Relaxed structures: Ag3SbO4

A uniaxial stress strained Ag3SbO4 along [110]. Positive strain is tensile. The atoms and the rest of the lattice relaxed, so that the only stress is the imposed one.

Ag3SbO4 (P-43n), relaxed in BEEF-vdW (VASP):
{"group": "P-43n", "cell": {"a": 6.42}, "sites": [["Ag", "6c", 0, 0.25, 0.5], ["O", "8e", 0.1734, 0.1734, 0.1734], ["Sb", "2a", 0, 0, 0]]}

Ag3SbO4 (P-43n), relaxed in HSE12 (our DFT code):
{"group": "P-43n", "cell": {"a": 6.318}, "sites": [["Ag", "6c", 0, 0.25, 0.5], ["O", "8e", 0.1714, 0.1714, 0.1714], ["Sb", "2a", 0, 0, 0]]}

Ag3SbO4 (P-43n), -2% uniaxial strain along [110], relaxed in r2SCAN (our DFT code):
{"group": "Ccc2", "cell": {"a": 8.691, "b": 9.0, "c": 6.291}, "sites": [["Ag", "4a", 0, 0, 0.2375], ["Ag", "8d", 0.1275, 0.3764, 0.5045], ["O", "8d", 0.0727, 0.2507, 0.826], ["O", "8d", 0.2499, 0.0773, 0.175], ["Sb", "4c", 0.25, 0.25, 0.0013]]}

Ag3SbO4 (P-43n), -2% uniaxial strain along [110], relaxed in PBEsol (our DFT code):
{"group": "Ccc2", "cell": {"a": 8.599, "b": 8.9, "c": 6.228}, "sites": [["Ag", "4a", 0, 0, 0.2402], ["Ag", "8d", 0.1241, 0.3787, 0.5041], ["O", "8d", 0.0686, 0.2496, 0.8222], ["O", "8d", 0.2496, 0.4273, 0.1779], ["Sb", "4c", 0.25, 0.25, 0.0014]]}

Ag3SbO4 (P-43n), -2% uniaxial strain along [110], relaxed in BEEF-vdW (VASP):
{"group": "Ccc2", "cell": {"a": 8.898, "b": 9.189, "c": 6.452}, "sites": [["Ag", "4a", 0, 0, 0.2428], ["Ag", "8d", 0.1266, 0.3767, 0.5033], ["O", "8d", 0.0741, 0.2503, 0.8271], ["O", "8d", 0.2497, 0.422, 0.1727], ["Sb", "4c", 0.25, 0.25, 0.001]]}

Ag3SbO4 (P-43n), -2% uniaxial strain along [110], relaxed in HSE12 (our DFT code):
{"group": "Ccc2", "cell": {"a": 8.756, "b": 9.044, "c": 6.349}, "sites": [["Ag", "4a", 0, 0, 0.2472], ["Ag", "8d", 0.1268, 0.3764, 0.5028], ["O", "8d", 0.076, 0.2497, 0.8285], ["O", "8d", 0.249, 0.42, 0.1698], ["Sb", "4c", 0.25, 0.25, 0.0005]]}

Ag3SbO4 (P-43n), -2% uniaxial strain along [110], relaxed in HSE06 (our DFT code):
{"group": "Ccc2", "cell": {"a": 8.772, "b": 9.08, "c": 6.357}, "sites": [["Ag", "4a", 0, 0, 0.2272], ["Ag", "8d", 0.1279, 0.3778, 0.5053], ["O", "8d", 0.0756, 0.2557, 0.8312], ["O", "8d", 0.2454, 0.0803, 0.1736], ["Sb", "4c", 0.25, 0.25, 0.0025]]}

Ag3SbO4 (P-43n), -1% uniaxial strain along [110], relaxed in r2SCAN (our DFT code):
{"group": "Ccc2", "cell": {"a": 8.779, "b": 8.938, "c": 6.281}, "sites": [["Ag", "4a", 0, 0, 0.2471], ["Ag", "8d", 0.1258, 0.3758, 0.5019], ["O", "8d", 0.074, 0.2497, 0.8251], ["O", "8d", 0.2495, 0.4237, 0.1742], ["Sb", "4c", 0.25, 0.25, 0.0003]]}

Ag3SbO4 (P-43n), -1% uniaxial strain along [110], relaxed in PBEsol (our DFT code):
{"group": "Ccc2", "cell": {"a": 8.687, "b": 8.84, "c": 6.211}, "sites": [["Ag", "4a", 0, 0, 0.2445], ["Ag", "8d", 0.1208, 0.3806, 0.5022], ["O", "8d", 0.0694, 0.2493, 0.8225], ["O", "8d", 0.2495, 0.0716, 0.1777], ["Sb", "4c", 0.25, 0.25, 0.0007]]}

Ag3SbO4 (P-43n), -1% uniaxial strain along [110], relaxed in BEEF-vdW (VASP):
{"group": "Ccc2", "cell": {"a": 8.989, "b": 9.135, "c": 6.436}, "sites": [["Ag", "4a", 0, 0, 0.2467], ["Ag", "8d", 0.1257, 0.3759, 0.5017], ["O", "8d", 0.0754, 0.2501, 0.8268], ["O", "8d", 0.2497, 0.4227, 0.173], ["Sb", "4c", 0.25, 0.25, 0.0005]]}

Ag3SbO4 (P-43n), -1% uniaxial strain along [110], relaxed in HSE12 (our DFT code):
{"group": "Ccc2", "cell": {"a": 8.845, "b": 8.992, "c": 6.332}, "sites": [["Ag", "4a", 0, 0, 0.2472], ["Ag", "8d", 0.1257, 0.376, 0.5017], ["O", "8d", 0.0773, 0.2502, 0.8288], ["O", "8d", 0.2499, 0.4206, 0.1708], ["Sb", "4c", 0.25, 0.25, 0.0004]]}

Ag3SbO4 (P-43n), -1% uniaxial strain along [110], relaxed in HSE06 (our DFT code):
{"group": "Ccc2", "cell": {"a": 8.862, "b": 9.01, "c": 6.344}, "sites": [["Ag", "4a", 0, 0, 0.2423], ["Ag", "8d", 0.1258, 0.3764, 0.5022], ["O", "8d", 0.0769, 0.2516, 0.8293], ["O", "8d", 0.2487, 0.0791, 0.172], ["Sb", "4c", 0.25, 0.25, 0.0009]]}

Ag3SbO4 (P-43n), +1% uniaxial strain along [110], relaxed in r2SCAN (our DFT code):
{"group": "Ccc2", "cell": {"a": 8.804, "b": 8.957, "c": 6.26}, "sites": [["Ag", "4a", 0, 0, 0.244], ["Ag", "8d", 0.1256, 0.3762, 0.5023], ["O", "8d", 0.0743, 0.25, 0.8254], ["O", "8d", 0.2498, 0.0765, 0.175], ["Sb", "4c", 0.25, 0.25, 0.0006]]}

Ag3SbO4 (P-43n), +1% uniaxial strain along [110], relaxed in PBEsol (our DFT code):
{"group": "Ccc2", "cell": {"a": 8.715, "b": 8.862, "c": 6.19}, "sites": [["Ag", "4a", 0, 0, 0.2482], ["Ag", "8d", 0.1254, 0.3757, 0.5017], ["O", "8d", 0.0705, 0.2491, 0.8206], ["O", "8d", 0.2494, 0.4277, 0.1784], ["Sb", "4c", 0.25, 0.25, 0.0005]]}

Ag3SbO4 (P-43n), +1% uniaxial strain along [110], relaxed in BEEF-vdW (VASP):
{"group": "Ccc2", "cell": {"a": 9.024, "b": 9.17, "c": 6.405}, "sites": [["Ag", "4a", 0, 0, 0.2444], ["Ag", "8d", 0.1259, 0.3759, 0.5019], ["O", "8d", 0.0758, 0.2504, 0.8266], ["O", "8d", 0.2493, 0.0778, 0.1739], ["Sb", "4c", 0.25, 0.25, 0.0007]]}

Ag3SbO4 (P-43n), +1% uniaxial strain along [110], relaxed in HSE12 (our DFT code):
{"group": "Ccc2", "cell": {"a": 8.879, "b": 9.024, "c": 6.304}, "sites": [["Ag", "4a", 0, 0, 0.2452], ["Ag", "8d", 0.1261, 0.3758, 0.5018], ["O", "8d", 0.0779, 0.2506, 0.8284], ["O", "8d", 0.2492, 0.0799, 0.1718], ["Sb", "4c", 0.25, 0.25, 0.0006]]}

Ag3SbO4 (P-43n), +1% uniaxial strain along [110], relaxed in HSE06 (our DFT code):
{"group": "Ccc2", "cell": {"a": 8.897, "b": 9.041, "c": 6.316}, "sites": [["Ag", "4a", 0, 0, 0.2417], ["Ag", "8d", 0.1264, 0.3759, 0.5022], ["O", "8d", 0.0775, 0.2515, 0.8287], ["O", "8d", 0.2483, 0.0796, 0.1728], ["Sb", "4c", 0.25, 0.25, 0.001]]}

Ag3SbO4 (P-43n), +2% uniaxial strain along [110], relaxed in r2SCAN (our DFT code):
{"group": "Ccc2", "cell": {"a": 8.735, "b": 9.045, "c": 6.256}, "sites": [["Ag", "4a", 0, 0, 0.2269], ["Ag", "8d", 0.1298, 0.3754, 0.5058], ["O", "8d", 0.0733, 0.2532, 0.8271], ["O", "8d", 0.247, 0.0782, 0.1775], ["Sb", "4c", 0.25, 0.25, 0.0024]]}

Ag3SbO4 (P-43n), +2% uniaxial strain along [110], relaxed in PBEsol (our DFT code):
{"group": "Ccc2", "cell": {"a": 8.678, "b": 8.95, "c": 6.175}, "sites": [["Ag", "4a", 0, 0, 0.229], ["Ag", "8d", 0.1356, 0.3698, 0.5047], ["O", "8d", 0.0708, 0.2564, 0.8217], ["O", "8d", 0.2467, 0.0745, 0.1829], ["Sb", "4c", 0.25, 0.25, 0.0025]]}

Ag3SbO4 (P-43n), +2% uniaxial strain along [110], relaxed in BEEF-vdW (VASP):
{"group": "Ccc2", "cell": {"a": 8.973, "b": 9.261, "c": 6.39}, "sites": [["Ag", "4a", 0, 0, 0.2365], ["Ag", "8d", 0.1278, 0.3761, 0.5041], ["O", "8d", 0.0752, 0.2517, 0.8269], ["O", "8d", 0.2479, 0.0791, 0.1749], ["Sb", "4c", 0.25, 0.25, 0.0017]]}

Ag3SbO4 (P-43n), +2% uniaxial strain along [110], relaxed in HSE12 (our DFT code):
{"group": "Ccc2", "cell": {"a": 8.829, "b": 9.113, "c": 6.291}, "sites": [["Ag", "4a", 0, 0, 0.2347], ["Ag", "8d", 0.1279, 0.377, 0.5041], ["O", "8d", 0.0772, 0.2535, 0.8293], ["O", "8d", 0.2461, 0.0814, 0.1734], ["Sb", "4c", 0.25, 0.25, 0.0017]]}

Ag3SbO4 (P-43n), +2% uniaxial strain along [110], relaxed in HSE06 (our DFT code):
{"group": "Ccc2", "cell": {"a": 8.851, "b": 9.131, "c": 6.304}, "sites": [["Ag", "4a", 0, 0, 0.2239], ["Ag", "8d", 0.1294, 0.3772, 0.505], ["O", "8d", 0.077, 0.258, 0.8307], ["O", "8d", 0.2423, 0.0814, 0.1759], ["Sb", "4c", 0.25, 0.25, 0.0028]]}

Ag3SbO4 (P-43n), +2% uniaxial strain along [110], other dimensions held, relaxed in r2SCAN (our DFT code):
{"group": "Ccc2", "cell": {"a": 8.868, "b": 9.045, "c": 6.271}, "sites": [["Ag", "4a", 0, 0, 0.2243], ["Ag", "8d", 0.132, 0.3731, 0.5043], ["O", "8d", 0.0756, 0.2566, 0.8284], ["O", "8d", 0.2436, 0.0787, 0.1788], ["Sb", "4c", 0.25, 0.25, 0.0026]]}

Ag3SbO4 (P-43n), +2% uniaxial strain along [110], other dimensions held, relaxed in PBEsol (our DFT code):
{"group": "Ccc2", "cell": {"a": 8.774, "b": 8.95, "c": 6.204}, "sites": [["Ag", "4a", 0, 0, 0.2231], ["Ag", "8d", 0.1374, 0.369, 0.504], ["O", "8d", 0.0725, 0.2618, 0.8237], ["O", "8d", 0.2423, 0.0756, 0.1845], ["Sb", "4c", 0.25, 0.25, 0.0024]]}

Ag3SbO4 (P-43n), +2% uniaxial strain along [110], other dimensions held, relaxed in BEEF-vdW (VASP):
{"group": "Ccc2", "cell": {"a": 9.08, "b": 9.261, "c": 6.42}, "sites": [["Ag", "4a", 0, 0, 0.2323], ["Ag", "8d", 0.13, 0.374, 0.5033], ["O", "8d", 0.0771, 0.2549, 0.8285], ["O", "8d", 0.245, 0.0797, 0.1761], ["Sb", "4c", 0.25, 0.25, 0.002]]}

Ag3SbO4 (P-43n), +2% uniaxial strain along [110], other dimensions held, relaxed in HSE12 (our DFT code):
{"group": "Ccc2", "cell": {"a": 8.934, "b": 9.113, "c": 6.318}, "sites": [["Ag", "4a", 0, 0, 0.2285], ["Ag", "8d", 0.1289, 0.3763, 0.5033], ["O", "8d", 0.0791, 0.2577, 0.8312], ["O", "8d", 0.2423, 0.0818, 0.175], ["Sb", "4c", 0.25, 0.25, 0.0025]]}

Ag3SbO4 (P-43n), +2% uniaxial strain along [110], other dimensions held, relaxed in HSE06 (our DFT code):
{"group": "Ccc2", "cell": {"a": 8.951, "b": 9.131, "c": 6.33}, "sites": [["Ag", "4a", 0, 0, 0.218], ["Ag", "8d", 0.1305, 0.3766, 0.5041], ["O", "8d", 0.079, 0.2629, 0.8326], ["O", "8d", 0.238, 0.082, 0.1776], ["Sb", "4c", 0.25, 0.25, 0.0035]]}
